Orthorhombic LaNi2Pt3 from first principles

This crystal was derived from LaNi5 (P6/mmm) by replacing 60% of the Ni by Pt in an ordered pattern.

PBE: plane-wave DFT (GPAW), gave the structure
SevenNet-l3i5: machine-learned potential, relaxed for itself
r2SCAN: meta-GGA DFT (VASP), at the PBE geometry
optB88-vdW: plane-wave DFT (VASP), relaxed for itself

Computing times, on virtual CPUs of a shared server
Method | k-points | One run
PBE (GPAW) | 8×8×9 | 4.5 min on 8 CPUs
optB88-vdW (VASP) | 8×8×9 | not given
r2SCAN (VASP) | 8×8×9 | not given
SevenNet-l3i5 | n/a | under 1 s on 1 CPU
One run is the wall time to compute the 6-atom cell from scratch, at fixed geometry with those k-points, plus any analysis of its bands, orbitals and charges, which differs between methods.

The density of states is a broadened average over interpolated bands, and can be 20% or more from the value at the Fermi level itself. The spins were started parallel, and another order may lie lower.

Formation energy (eV/atom): PBE gives −0.605, SevenNet-l3i5 gives −0.634, optB88-vdW gives −0.658
Spin moment per atom (μB): PBE gives 0.13, r2SCAN gives 0.26, optB88-vdW gives 0.10
Volume per atom (Å³): PBE gives 17.27, SevenNet-l3i5 gives 17.32, optB88-vdW gives 17.27
Bulk modulus (GPa): SevenNet-l3i5 gives 151
Density of states within 0.4 eV of E_F (states/eV per atom): PBE gives 0.95, r2SCAN gives 0.75, optB88-vdW gives 0.95

It has no band gap in PBE, and the states at the Fermi level are mainly Ni d and Pt d.

At 0 K, SevenNet-l3i5 finds no imaginary vibration in a supercell of 48 atoms.

The crystal is orthorhombic (Cmmm). Its primitive cell in JSON:
{"lattice_angstrom": [[5.1381, 0.0, 0.0], [-2.569, 4.7316, 0.0], [0.0, 0.0, 4.2625]], "species": ["Ni", "Ni", "Pt", "Pt", "Pt", "La"], "fractional": [[0.0, 0.5, 0.5], [0.5, 0.5, 0.5], [0.3205, 0.6411, 0.0], [0.6795, 0.3589, 0.0], [0.5, 0.0, 0.5], [0.0, 0.0, 0.0]]}